Relaxed structures from a DFT study of Ge on Al's site in Al2O3 (R-3c)

They can include metastable forms, forms that only their symmetry keeps from distorting, and reference structures, such as a clean host or a free molecule. Many lattices were held, and may come from another functional.

A supercell with the defect (31 Al, 1 Ge and 48 O atoms, charge +1), relaxed in r2SCAN:
80
Lattice="-4.7539 -8.2341 0 -9.5079 0 0 -4.7539 -2.7447 -8.6536" pbc="T T T"
Al -14.261 -8.234 -8.416
Al -9.524 -8.212 -8.431
Al -11.858 -4.114 -8.431
Al -7.142 -4.142 -8.431
O -13.336 -9.612 -7.575
O -8.6 -9.598 -7.561
O -11.159 -8.355 -7.568
O -15.917 -8.347 -7.574
O -8.783 -6.75 -7.575
O -13.532 -6.742 -7.575
O -10.963 -5.486 -7.575
O -6.2 -5.487 -7.569
O -13.519 -4.22 -7.56
O -8.777 -4.23 -7.574
O -11.164 -2.625 -7.569
O -6.404 -2.648 -7.561
Al -11.876 -6.857 -6.732
Al -7.139 -6.857 -6.732
Al -9.508 -2.755 -6.732
Ge -4.754 -2.745 -6.718
Al -16.598 -9.582 -6.244
Al -11.927 -9.584 -6.244
Al -14.261 -5.537 -6.244
Al -9.508 -5.49 -6.25
O -14.978 -9.718 -5.405
O -10.248 -9.729 -5.408
O -12.62 -8.114 -5.406
O -7.861 -8.127 -5.411
O -15.187 -6.873 -5.405
O -10.429 -6.864 -5.411
O -12.614 -5.6 -5.41
O -7.856 -5.601 -5.411
O -10.238 -4.006 -5.412
O -5.468 -4.013 -5.409
O -12.807 -2.729 -5.408
O -8.048 -2.745 -5.41
Al -14.262 -8.234 -4.553
Al -9.498 -8.216 -4.559
Al -11.874 -4.134 -4.559
Al -7.15 -4.118 -4.559
Al -11.885 -6.865 -4.084
Al -7.127 -6.86 -4.084
Al -9.51 -2.742 -4.084
Al -4.754 -2.744 -4.024
O -10.96 -8.24 -3.253
O -6.4 -5.37 -3.253
O -11.163 -2.856 -3.253
O -6.209 -8.233 -3.242
O -13.533 -6.973 -3.241
O -8.775 -6.972 -3.244
O -11.159 -5.381 -3.245
O -8.589 -4.113 -3.245
O -3.832 -4.121 -3.243
O -6.406 -2.854 -3.243
O -8.781 -1.26 -3.241
O -4.023 -1.256 -3.243
Al -9.508 -5.49 -2.409
Al -4.756 -5.496 -2.407
Al -7.135 -1.367 -2.407
Al -2.37 -1.372 -2.407
Al -14.262 -8.234 -1.922
Al -9.501 -8.234 -1.921
Al -11.888 -4.123 -1.921
Al -7.134 -4.112 -1.921
O -12.613 -8.344 -1.074
O -7.851 -8.348 -1.074
O -10.228 -6.753 -1.084
O -5.485 -6.754 -1.074
O -12.81 -5.495 -1.073
O -8.054 -5.482 -1.084
O -10.241 -4.237 -1.084
O -5.484 -4.228 -1.084
O -7.862 -2.628 -1.074
O -3.106 -2.638 -1.085
O -10.425 -1.374 -1.074
O -5.671 -1.371 -1.084
Al -11.866 -6.862 -0.261
Al -7.14 -6.847 -0.261
Al -9.517 -2.761 -0.261
Al -4.754 -2.745 -0.241

A supercell with the defect (63 Al, 1 Ge and 96 O atoms, charge +1), relaxed in r2SCAN:
160
Lattice="9.5079 -5.4894 -4.3268 0 10.9788 -4.3268 9.5079 5.4894 4.3268" pbc="T T T"
O 10.251 4.014 -7.56
O 7.859 5.584 -7.56
O 10.414 6.871 -7.56
Ge 9.508 5.489 -6.719
Al 9.51 2.696 -6.246
Al 7.088 6.884 -6.246
Al 11.926 6.888 -6.246
O 8.584 1.364 -5.406
O 6.407 2.637 -5.411
O 11.153 2.636 -5.41
O 8.794 4.222 -5.41
O 13.529 4.23 -5.411
O 6.214 5.491 -5.41
O 10.962 5.505 -5.409
O 8.767 6.741 -5.41
O 4.028 6.752 -5.41
O 13.542 6.752 -5.406
O 11.156 8.341 -5.41
O 6.397 8.352 -5.406
O 8.588 9.601 -5.411
Al 9.509 0 -4.562
Al 7.11 4.116 -4.555
Al 11.896 4.1 -4.555
Al 4.753 8.233 -4.562
Al 14.261 8.235 -4.562
Al 9.517 8.253 -4.555
Al 9.491 -2.722 -4.106
Al 7.129 1.37 -4.085
Al 11.885 1.366 -4.084
Al 4.749 5.492 -4.084
Al 14.265 5.489 -4.085
Al 2.405 9.61 -4.106
Al 7.13 9.609 -4.085
Al 11.89 9.61 -4.084
Al 16.627 9.58 -4.106
Al 9.508 5.489 -4.022
O 7.864 2.862 -3.254
O 12.606 5.379 -3.254
O 8.054 8.227 -3.254
O 7.856 -2.867 -3.241
O 12.603 -2.859 -3.248
O 5.483 -1.263 -3.246
O 10.234 -1.265 -3.246
O 8.053 -0.001 -3.246
O 12.806 -0.001 -3.245
O 5.483 1.262 -3.247
O 10.236 1.26 -3.245
O 14.991 1.26 -3.242
O 3.104 2.856 -3.242
O 12.611 2.854 -3.245
O 5.674 4.12 -3.245
O 10.43 4.114 -3.244
O 15.181 4.117 -3.247
O 3.104 5.378 -3.245
O 7.856 5.379 -3.244
O 0.731 6.983 -3.248
O 5.481 6.974 -3.245
O 10.239 6.975 -3.244
O 14.99 6.974 -3.246
O 3.296 8.238 -3.246
O 12.807 8.235 -3.245
O 17.57 8.237 -3.241
O 5.481 9.495 -3.246
O 10.239 9.495 -3.245
O 14.994 9.495 -3.245
O 3.097 11.098 -3.241
O 7.86 11.089 -3.247
O 12.613 11.091 -3.245
O 15.19 12.344 -3.248
O 10.429 12.352 -3.242
Al 7.131 -1.365 -2.404
Al 11.883 -1.363 -2.404
Al 4.754 2.746 -2.405
Al 9.507 2.738 -2.398
Al 14.261 2.745 -2.405
Al 2.386 6.859 -2.404
Al 7.126 6.866 -2.398
Al 11.891 6.864 -2.398
Al 16.633 6.858 -2.404
Al 4.76 10.975 -2.404
Al 9.508 10.978 -2.405
Al 14.255 10.973 -2.404
Al 4.759 0 -1.929
Al 9.507 0 -1.921
Al 14.262 0 -1.922
Al 2.377 4.117 -1.922
Al 7.13 4.117 -1.914
Al 11.886 4.116 -1.914
Al 16.636 4.122 -1.929
Al 4.755 8.235 -1.921
Al 9.508 8.235 -1.914
Al 14.262 8.233 -1.921
Al 7.128 12.346 -1.929
Al 11.885 12.351 -1.922
O 3.835 -1.37 -1.082
O 13.341 -1.375 -1.083
O 1.646 -0.108 -1.072
O 6.405 -0.111 -1.083
O 11.156 -0.113 -1.081
O 15.916 -0.112 -1.074
O 4.033 1.483 -1.084
O 8.779 1.483 -1.083
O 13.535 1.483 -1.079
O 18.286 1.48 -1.072
O 1.452 2.74 -1.074
O 6.212 2.745 -1.082
O 10.964 2.744 -1.08
O 15.715 2.751 -1.084
O 4.025 4.004 -1.079
O 8.781 4.006 -1.083
O 13.533 4.007 -1.082
O 18.285 4.006 -1.082
O 1.647 5.602 -1.083
O 6.402 5.601 -1.08
O 11.156 5.601 -1.083
O 15.91 5.602 -1.083
O 3.832 6.863 -1.081
O 8.587 6.861 -1.083
O 13.341 6.861 -1.083
O 6.403 8.123 -1.083
O 11.157 8.123 -1.08
O 8.779 9.716 -1.082
O 13.536 9.718 -1.081
O 6.209 10.977 -1.083
O 10.963 10.98 -1.079
O 8.775 12.234 -1.084
O 6.404 13.832 -1.082
O 11.155 13.84 -1.074
O 8.592 15.096 -1.072
Al 2.397 1.374 -0.262
Al 16.627 1.389 -0.262
Al 9.499 13.705 -0.262
Al 7.131 1.372 -0.242
Al 11.884 1.372 -0.24
Al 4.754 5.49 -0.24
Al 9.508 5.489 -0.24
Al 14.262 5.49 -0.242
Al 7.13 9.606 -0.242
Al 11.886 9.606 -0.24
Al 4.759 2.748 0.239
Al 9.509 2.744 0.242
Al 14.257 2.747 0.239
Al 7.13 6.862 0.242
Al 11.885 6.863 0.242
Al 9.508 10.973 0.239
O 5.673 1.372 1.081
O 7.86 2.633 1.083
O 12.613 2.633 1.085
O 5.482 4.228 1.085
O 10.236 4.229 1.085
O 8.052 5.49 1.085
O 12.806 5.49 1.083
O 10.236 6.75 1.085
O 7.858 8.345 1.083
O 10.429 9.607 1.085
O 7.86 10.869 1.081
Al 7.131 4.116 1.914
Al 11.885 4.118 1.914
Al 9.507 8.234 1.914
Al 9.508 5.489 2.399

A supercell with the defect (31 Al, 1 Ge and 48 O atoms, charge +1), relaxed in HSE06:
80
Lattice="-4.7509 -8.2288 0 -9.5018 0 0 -4.7509 -2.7429 -8.6486" pbc="T T T"
Al -14.253 -8.229 -8.409
Al -9.518 -8.208 -8.424
Al -11.851 -4.111 -8.424
Al -7.137 -4.139 -8.424
O -13.327 -9.606 -7.57
O -8.597 -9.595 -7.554
O -15.908 -8.342 -7.569
O -11.153 -8.349 -7.564
O -13.524 -6.737 -7.57
O -8.778 -6.746 -7.57
O -10.957 -5.482 -7.57
O -6.196 -5.484 -7.564
O -13.512 -4.213 -7.553
O -8.771 -4.227 -7.569
O -11.157 -2.622 -7.564
O -6.395 -2.647 -7.554
Al -11.869 -6.852 -6.728
Al -7.135 -6.853 -6.728
Al -9.502 -2.753 -6.728
Ge -4.751 -2.743 -6.712
Al -16.587 -9.576 -6.239
Al -11.919 -9.577 -6.239
Al -14.252 -5.533 -6.239
Al -9.502 -5.486 -6.244
O -14.968 -9.712 -5.402
O -10.24 -9.724 -5.406
O -12.612 -8.109 -5.402
O -7.856 -8.122 -5.407
O -15.178 -6.868 -5.402
O -10.422 -6.86 -5.408
O -12.606 -5.596 -5.407
O -7.851 -5.598 -5.408
O -10.232 -4.003 -5.408
O -5.464 -4.008 -5.407
O -12.802 -2.728 -5.407
O -8.043 -2.743 -5.407
Al -14.253 -8.229 -4.551
Al -9.493 -8.211 -4.557
Al -11.867 -4.131 -4.557
Al -7.146 -4.116 -4.557
Al -11.878 -6.861 -4.08
Al -7.123 -6.856 -4.08
Al -9.504 -2.741 -4.08
Al -4.751 -2.742 -4.018
O -10.952 -8.234 -3.251
O -6.396 -5.366 -3.251
O -11.156 -2.854 -3.251
O -6.205 -8.228 -3.239
O -13.524 -6.969 -3.238
O -8.769 -6.968 -3.242
O -11.152 -5.377 -3.242
O -8.584 -4.11 -3.242
O -3.83 -4.119 -3.241
O -6.403 -2.852 -3.24
O -8.776 -1.259 -3.239
O -4.02 -1.255 -3.24
Al -9.502 -5.486 -2.408
Al -4.754 -5.492 -2.406
Al -7.13 -1.365 -2.406
Al -2.368 -1.371 -2.406
Al -14.253 -8.229 -1.919
Al -9.495 -8.229 -1.918
Al -11.881 -4.121 -1.918
Al -7.13 -4.108 -1.918
O -12.604 -8.338 -1.073
O -7.846 -8.343 -1.072
O -10.221 -6.748 -1.083
O -5.482 -6.749 -1.073
O -12.802 -5.492 -1.072
O -8.05 -5.478 -1.082
O -10.235 -4.234 -1.083
O -5.481 -4.225 -1.083
O -7.857 -2.625 -1.072
O -3.104 -2.636 -1.084
O -10.419 -1.374 -1.073
O -5.668 -1.37 -1.083
Al -11.859 -6.858 -0.261
Al -7.136 -6.842 -0.261
Al -9.511 -2.76 -0.261
Al -4.751 -2.743 -0.241

A supercell with the defect (31 Al, 1 Ge and 48 O atoms, charge +1), relaxed in PBEsol:
80
Lattice="-4.7727 -8.2666 0 -9.5455 0 0 -4.7727 -2.7555 -8.6721" pbc="T T T"
Al -14.318 -8.266 -8.43
Al -9.562 -8.243 -8.446
Al -7.171 -4.16 -8.446
Al -11.903 -4.13 -8.446
O -13.388 -9.65 -7.591
O -8.628 -9.63 -7.577
O -15.981 -8.38 -7.59
O -11.204 -8.389 -7.583
O -13.586 -6.767 -7.591
O -8.819 -6.774 -7.591
O -11.005 -5.508 -7.591
O -6.222 -5.508 -7.585
O -13.57 -4.244 -7.576
O -8.813 -4.248 -7.59
O -6.437 -2.656 -7.577
O -11.21 -2.633 -7.584
Al -11.923 -6.884 -6.749
Al -7.167 -6.884 -6.749
Al -9.546 -2.766 -6.749
Ge -4.773 -2.755 -6.738
Al -16.663 -9.619 -6.254
Al -11.975 -9.621 -6.254
Al -14.317 -5.56 -6.254
Al -9.545 -5.511 -6.259
O -15.035 -9.759 -5.416
O -10.291 -9.768 -5.415
O -7.891 -8.157 -5.422
O -12.67 -8.144 -5.417
O -15.25 -6.901 -5.416
O -10.472 -6.891 -5.422
O -12.663 -5.624 -5.421
O -7.887 -5.625 -5.422
O -10.278 -4.02 -5.423
O -5.488 -4.031 -5.416
O -8.083 -2.756 -5.421
O -12.858 -2.738 -5.415
Al -14.318 -8.267 -4.565
Al -9.536 -8.249 -4.571
Al -11.921 -4.151 -4.571
Al -7.179 -4.135 -4.571
Al -11.932 -6.892 -4.09
Al -7.156 -6.887 -4.09
Al -9.548 -2.753 -4.09
Al -4.773 -2.755 -4.029
O -11.001 -8.272 -3.259
O -8.81 -7.001 -3.25
O -11.204 -5.4 -3.251
O -6.427 -5.389 -3.259
O -8.622 -4.129 -3.251
O -11.208 -2.869 -3.259
O -6.232 -8.265 -3.248
O -13.587 -7.002 -3.247
O -3.845 -4.138 -3.25
O -6.434 -2.867 -3.249
O -8.817 -1.263 -3.248
O -4.04 -1.258 -3.249
Al -9.545 -5.511 -2.417
Al -4.775 -5.518 -2.415
Al -7.163 -1.372 -2.415
Al -2.379 -1.377 -2.415
Al -14.318 -8.267 -1.922
Al -9.539 -8.266 -1.921
Al -11.935 -4.14 -1.922
Al -7.163 -4.128 -1.922
O -12.662 -8.379 -1.075
O -7.882 -8.384 -1.076
O -10.267 -6.778 -1.086
O -5.506 -6.779 -1.075
O -12.863 -5.517 -1.076
O -8.089 -5.503 -1.086
O -10.281 -4.256 -1.086
O -5.505 -4.246 -1.087
O -7.892 -2.636 -1.076
O -3.118 -2.647 -1.087
O -10.468 -1.379 -1.075
O -5.696 -1.377 -1.087
Al -11.913 -6.889 -0.264
Al -7.169 -6.874 -0.264
Al -9.554 -2.773 -0.264
Al -4.773 -2.756 -0.244
